Relaxed structures: Na5ReO6

The amount of Mg in Na5ReO6 was varied, by putting it in place of one Na atom (site 1 of 3) in cells of 36 and 12 atoms. In each cell the atoms and the lattice relaxed.

Mg substituting for Na (site 1 of 3) in Na5ReO6 (C2/m), 6.67% Mg, spin-polarized, relaxed in PBE (VASP):
36
Lattice="-0.8532 -4.8508 -5.339 -0.8532 4.8508 -5.339 7.6228 0 -5.3479" pbc="T T T"
O 3.006 -1.409 -11.779
O 5.426 -0.072 -11.792
O 3.155 1.348 -11.804
O 6.033 3.479 -11.829
O 0.001 -0.11 -11.738
Na 3.977 -3.26 -10.674
Na 6.768 -1.614 -10.691
Re 3.894 -0.03 -10.677
Na 6.737 1.591 -10.697
Na 3.946 3.237 -10.68
O -0.768 -1.409 -9.583
O 2.237 -0.11 -9.624
O -0.917 1.348 -9.558
O 5.288 4.778 -9.579
O 4.681 -1.372 -9.541
O 4.63 1.317 -9.521
Na 0.217 0.047 -8.055
Na 2.874 -4.804 -7.968
Na 0.16 -3.172 -8.005
Na 5.784 -3.226 -8.016
Na 2.952 -1.653 -7.999
Na 5.784 -0.022 -8.016
Na 2.931 1.678 -8.018
Na 5.784 3.136 -8.016
Na 0.139 3.198 -8.024
O 1.188 -1.271 -6.491
O 6.937 1.317 -6.511
O 3.534 0.034 -6.429
O 1.233 1.529 -6.447
Na 1.972 -3.19 -5.342
Re 1.972 0.048 -5.342
Mg 1.972 3.226 -5.342
Re -0.802 4.821 -5.346
O 0.41 0.034 -4.255
O 2.756 -1.271 -4.193
O 2.712 1.529 -4.237

Mg substituting for Na (site 1 of 3) in Na5ReO6 (C2/m), 20% Mg, spin-polarized, relaxed in PBE (VASP):
12
Lattice="1.8974 0 -5.3925 -2.7421 -4.7462 -0.0059 -2.7421 4.7462 -0.0059" pbc="T T T"
O -2.671 -1.345 -4.282
O 0.286 -0.131 -4.31
O -2.895 1.472 -4.282
Na -1.793 -3.13 -2.702
Na -1.793 0.056 -2.702
Na -1.793 3.094 -2.702
O -0.916 -1.345 -1.122
O -3.873 -0.131 -1.094
O -0.692 1.472 -1.122
Mg -2.742 -1.593 -0.006
Na -2.742 1.586 -0.006
Re -2.742 4.742 -0.006
